Relaxed structures: Ba2Pt3Ga

In Ba2Pt3Ga, one Ga atom in 4 was replaced by Si or Ge. All runs used one cell of 24 atoms, in which the atoms and the lattice relaxed.

Ba2Pt3Ga (Pmm2), relaxed in HSE06:
{"group": "Pmm2", "cell": {"a": 4.3, "b": 4.571, "c": 8.002}, "sites": [["Ba", "1a", 0, 0, 0.0048], ["Ba", "1c", 0.5, 0, 0.4623], ["Ga", "1d", 0.5, 0.5, 0.814], ["Pt", "1b", 0, 0.5, 0.3269], ["Pt", "1b", 0, 0.5, 0.6557], ["Pt", "1d", 0.5, 0.5, 0.1195]]}

Si substituting for Ga in Ba2Pt3Ga (Pmm2), 1 in 4, relaxed in r2SCAN:
{"group": "Fmm2", "cell": {"a": 9.265, "b": 17.073, "c": 15.806}, "sites": [["Ba", "8b", 0.25, 0.25, 0.144], ["Ba", "8d", 0.2497, 0, 0.6421], ["Ba", "16e", 0.2483, 0.1251, 0.3747], ["Ga", "4a", 0, 0, 0.4678], ["Ga", "8c", 0, 0.2476, 0.9697], ["Pt", "4a", 0, 0, 0.3133], ["Pt", "4a", 0, 0, 0.8211], ["Pt", "8c", 0, 0.1165, 0.0433], ["Pt", "8c", 0, 0.1234, 0.7126], ["Pt", "8c", 0, 0.1256, 0.5474], ["Pt", "8c", 0, 0.1263, 0.2091], ["Pt", "8c", 0, 0.2494, 0.8151], ["Si", "4a", 0, 0, 0.9662]]}

Si substituting for Ga in Ba2Pt3Ga (Pmm2), 1 in 4, relaxed in PBEsol:
{"group": "Fmm2", "cell": {"a": 9.116, "b": 16.86, "c": 15.724}, "sites": [["Ba", "8b", 0.25, 0.25, 0.1439], ["Ba", "8d", 0.2493, 0, 0.6419], ["Ba", "16e", 0.2481, 0.1252, 0.3743], ["Ga", "4a", 0, 0, 0.4671], ["Ga", "8c", 0, 0.2472, 0.9694], ["Pt", "4a", 0, 0, 0.3118], ["Pt", "4a", 0, 0, 0.8198], ["Pt", "8c", 0, 0.1161, 0.0453], ["Pt", "8c", 0, 0.1232, 0.7131], ["Pt", "8c", 0, 0.1258, 0.5487], ["Pt", "8c", 0, 0.1266, 0.21], ["Pt", "8c", 0, 0.2491, 0.8142], ["Si", "4a", 0, 0, 0.9653]]}

Si substituting for Ga in Ba2Pt3Ga (Pmm2), 1 in 4, relaxed in HSE06:
{"group": "Fmm2", "cell": {"a": 9.209, "b": 17.055, "c": 15.933}, "sites": [["Ba", "8b", 0.25, 0.25, 0.3551], ["Ba", "8d", 0.25, 0, 0.3577], ["Ba", "16e", 0.2489, 0.1251, 0.1265], ["Ga", "4a", 0, 0, 0.0327], ["Ga", "8c", 0, 0.2476, 0.53], ["Pt", "4a", 0, 0, 0.186], ["Pt", "4a", 0, 0, 0.6778], ["Pt", "8c", 0, 0.1157, 0.4572], ["Pt", "8c", 0, 0.1236, 0.7874], ["Pt", "8c", 0, 0.1254, 0.9523], ["Pt", "8c", 0, 0.1263, 0.2915], ["Pt", "8c", 0, 0.2496, 0.6835], ["Si", "4a", 0, 0, 0.5343]]}

Ge substituting for Ga in Ba2Pt3Ga (Pmm2), 1 in 4, relaxed in r2SCAN:
{"group": "Fmm2", "cell": {"a": 9.233, "b": 17.118, "c": 15.882}, "sites": [["Ba", "8b", 0.25, 0.25, 0.1437], ["Ba", "8d", 0.2489, 0, 0.1419], ["Ba", "16e", 0.2499, 0.1249, 0.8742], ["Ga", "4a", 0, 0, 0.4676], ["Ga", "8c", 0, 0.2496, 0.9689], ["Ge", "4a", 0, 0, 0.9674], ["Pt", "4a", 0, 0, 0.314], ["Pt", "4a", 0, 0, 0.8161], ["Pt", "8c", 0, 0.123, 0.0464], ["Pt", "8c", 0, 0.1244, 0.7112], ["Pt", "8c", 0, 0.1248, 0.5474], ["Pt", "8c", 0, 0.1255, 0.2112], ["Pt", "8c", 0, 0.249, 0.8151]]}

Ge substituting for Ga in Ba2Pt3Ga (Pmm2), 1 in 4, relaxed in PBEsol:
{"group": "Fmm2", "cell": {"a": 9.084, "b": 16.916, "c": 15.803}, "sites": [["Ba", "8b", 0.25, 0.25, 0.3935], ["Ba", "8d", 0.2493, 0, 0.3917], ["Ba", "16e", 0.2498, 0.125, 0.6237], ["Ga", "4a", 0, 0, 0.7169], ["Ga", "8c", 0, 0.2492, 0.2187], ["Ge", "4a", 0, 0, 0.2166], ["Pt", "4a", 0, 0, 0.0648], ["Pt", "4a", 0, 0, 0.5625], ["Pt", "8c", 0, 0.1223, 0.2983], ["Pt", "8c", 0, 0.1244, 0.9619], ["Pt", "8c", 0, 0.1248, 0.7987], ["Pt", "8c", 0, 0.126, 0.462], ["Pt", "8c", 0, 0.2489, 0.0642]]}

Ge substituting for Ga in Ba2Pt3Ga (Pmm2), 1 in 4, relaxed in HSE06:
{"group": "Fmm2", "cell": {"a": 9.178, "b": 17.112, "c": 16.01}, "sites": [["Ba", "8b", 0.25, 0.25, 0.3945], ["Ba", "8d", 0.2486, 0, 0.3923], ["Ba", "16e", 0.2495, 0.1248, 0.1229], ["Ga", "4a", 0, 0, 0.7174], ["Ga", "8c", 0, 0.2495, 0.2191], ["Ge", "4a", 0, 0, 0.2173], ["Pt", "4a", 0, 0, 0.0672], ["Pt", "4a", 0, 0, 0.5647], ["Pt", "8c", 0, 0.1225, 0.296], ["Pt", "8c", 0, 0.1245, 0.9613], ["Pt", "8c", 0, 0.1247, 0.7976], ["Pt", "8c", 0, 0.1255, 0.4607], ["Pt", "8c", 0, 0.249, 0.0662]]}
